Relaxed structures: NbWTe4

Biaxial strain was applied to NbWTe4 in the (0001) plane. Positive strain is tensile. The atoms and the rest of the lattice relaxed, so that the only stress is the imposed one.

NbWTe4 (P-6m2), -1% biaxial strain in the (0001) plane, relaxed in rev-vdW-DF2 (Quantum ESPRESSO):
{"group": "P-6m2", "cell": {"a": 3.578, "c": 14.03}, "sites": [["Nb", "1a", 0, 0, 0], ["Te", "2g", 0, 0, 0.3708], ["Te", "2h", "1/3", "2/3", 0.1341], ["W", "1d", "1/3", "2/3", 0.5]]}

NbWTe4 (P-6m2), -2% biaxial strain in the (0001) plane, relaxed in rev-vdW-DF2 (Quantum ESPRESSO):
{"group": "P-6m2", "cell": {"a": 3.541, "c": 14.125}, "sites": [["Nb", "1a", 0, 0, 0], ["Te", "2g", 0, 0, 0.3706], ["Te", "2h", "1/3", "2/3", 0.1343], ["W", "1d", "1/3", "2/3", 0.5]]}

NbWTe4 (P-6m2), -3% biaxial strain in the (0001) plane, relaxed in rev-vdW-DF2 (Quantum ESPRESSO):
{"group": "P-6m2", "cell": {"a": 3.505, "c": 14.226}, "sites": [["Nb", "1a", 0, 0, 0], ["Te", "2g", 0, 0, 0.3704], ["Te", "2h", "1/3", "2/3", 0.1347], ["W", "1d", "1/3", "2/3", 0.5]]}

NbWTe4 (P-6m2), -3% biaxial strain in the (0001) plane, other dimensions held, relaxed in rev-vdW-DF2 (Quantum ESPRESSO):
{"group": "P-6m2", "cell": {"a": 3.505, "c": 13.929}, "sites": [["Nb", "1a", 0, 0, 0], ["Te", "2g", 0, 0, 0.368], ["Te", "2h", "1/3", "2/3", 0.1369], ["W", "1d", "1/3", "2/3", 0.5]]}
